Computed properties of Nb3VC2Si2 (Pm)

Nb3VC2Si2 was modelled from Ta3VC2Si2 (Pm; itself made from TaC by substitution) by replacing Ta by Nb.

The DFT code relaxed the cell in r2SCAN, with the DFT code's soft PAW datasets, plane waves to 500 eV, Gaussian smearing of 0.1 eV. A copy was also relaxed with the hybrid HSE06 and PBEsol.

Computing times, on virtual CPUs of a shared AMD EPYC server
Method | k-points | One run
r2SCAN | 6×11×7 | 1.8 min on 1 CPU
PBEsol | 6×11×7 | 59 s on 1 CPU
r2SCAN+D3(BJ) | 6×11×7 | 69 s on 1 CPU
HSE06 | 5×9×6 | 87 s on 4 CPUs
HSEsol+SOC | 5×9×6 | 3.5 min on 16 CPUs
One run is the wall time to compute the 8-atom cell from scratch, at fixed geometry with those k-points, plus any analysis of its bands, orbitals and charges, which differs between methods.

The formation energy's elemental references include diamond-cubic C. The resistivity is only the part that phonons cause in a perfect, ordered crystal, by the Boltzmann equation with harmonic phonons and no thermal expansion. In tests, half of 74 compounds measured 1.1 to 2 times r2SCAN's value, or 1.2 to 2.1 times PBEsol's, in part from their defects. A quarter measured more, carbides often several times as much, and a few about a third less than was computed. The mean over directions is the inverse of the mean conductivity, and is near a polycrystal's value. HSE06 tends to make a metal's bands too wide and its moments too large, so a GGA is often nearer to measurement.

The crystal is monoclinic (Pm). Its primitive cell in POSCAR format:
Nb3VC2Si2
1.0
6.46 0 0.4514
0 3.1618 0
-1.7157 0 5.1177
C Si V Nb
2 2 1 3
Direct
0.7321 0.5 0.7374
0.7468 0 0.2573
0.2759 0 0.8348
0.2488 0.5 0.1718
0.5871 0.5 0.0405
0.9218 0 0.9635
0.9493 0.5 0.4752
0.5381 0 0.5195

At 0 K, r2SCAN finds no imaginary vibration in a supercell of 128 atoms.

Property | Method and value
Formation energy (eV/atom) | r2SCAN gives −0.538, HSE06 gives −0.574, PBEsol gives −0.552
Volume per atom (Å³) | r2SCAN gives 13.37, HSE06 gives 13.16, PBEsol gives 13.12
Resistivity from phonons at 300 K (mean over directions), in μΩ cm | r2SCAN gives 33.2, PBEsol gives 28.3
Bulk modulus (GPa) | PBEsol gives 196

It has no band gap in r2SCAN, and the states at the Fermi level are mainly Nb d and V d. It has none in HSE06 or HSEsol+SOC either.